Relaxed structures: HfO2

Hydrostatic pressure was applied to HfO2. The atoms and the lattice relaxed at each pressure.

HfO2 (Pnma), relaxed in rSCAN (VASP):
{"group": "Pnma", "cell": {"a": 5.512, "b": 3.295, "c": 6.433}, "sites": [["Hf", "4c", 0.2475, 0.75, 0.8906], ["O", "4c", 0.0227, 0.25, 0.6598], ["O", "4c", 0.14, 0.25, 0.0754]]}

HfO2 (Pnma), at 1.5 GPa, relaxed in PBE (VASP):
{"group": "Pnma", "cell": {"a": 5.546, "b": 3.321, "c": 6.488}, "sites": [["Hf", "4c", 0.2482, 0.75, 0.8913], ["O", "4c", 0.0215, 0.25, 0.6591], ["O", "4c", 0.1398, 0.25, 0.0761]]}

HfO2 (Pnma), at 1.5 GPa, relaxed in PBEsol (SIESTA):
{"group": "Pnma", "cell": {"a": 5.51, "b": 3.286, "c": 6.425}, "sites": [["Hf", "4c", 0.2465, 0.75, 0.8888], ["O", "4c", 0.024, 0.25, 0.6611], ["O", "4c", 0.1406, 0.25, 0.0744]]}

HfO2 (Pnma), at 3 GPa, relaxed in PBE (VASP):
{"group": "Pnma", "cell": {"a": 5.539, "b": 3.312, "c": 6.474}, "sites": [["Hf", "4c", 0.2478, 0.75, 0.8905], ["O", "4c", 0.0222, 0.25, 0.6597], ["O", "4c", 0.14, 0.25, 0.0756]]}

HfO2 (Pnma), at 3 GPa, relaxed in PBEsol (SIESTA):
{"group": "Pnma", "cell": {"a": 5.502, "b": 3.278, "c": 6.414}, "sites": [["Hf", "4c", 0.2462, 0.75, 0.8883], ["O", "4c", 0.0244, 0.25, 0.6615], ["O", "4c", 0.1407, 0.25, 0.0741]]}

HfO2 (Pnma), at 4.5 GPa, relaxed in PBE (VASP):
{"group": "Pnma", "cell": {"a": 5.531, "b": 3.303, "c": 6.461}, "sites": [["Hf", "4c", 0.2474, 0.75, 0.8898], ["O", "4c", 0.0228, 0.25, 0.6602], ["O", "4c", 0.1402, 0.25, 0.0751]]}

HfO2 (Pnma), at 4.5 GPa, relaxed in rSCAN (VASP):
{"group": "Pnma", "cell": {"a": 5.491, "b": 3.271, "c": 6.399}, "sites": [["Hf", "4c", 0.2465, 0.75, 0.8888], ["O", "4c", 0.0241, 0.25, 0.6611], ["O", "4c", 0.1405, 0.25, 0.0743]]}

HfO2 (Pnma), at 4.5 GPa, relaxed in PBEsol (SIESTA):
{"group": "Pnma", "cell": {"a": 5.494, "b": 3.27, "c": 6.405}, "sites": [["Hf", "4c", 0.2461, 0.75, 0.8878], ["O", "4c", 0.0246, 0.25, 0.6617], ["O", "4c", 0.1409, 0.25, 0.0739]]}
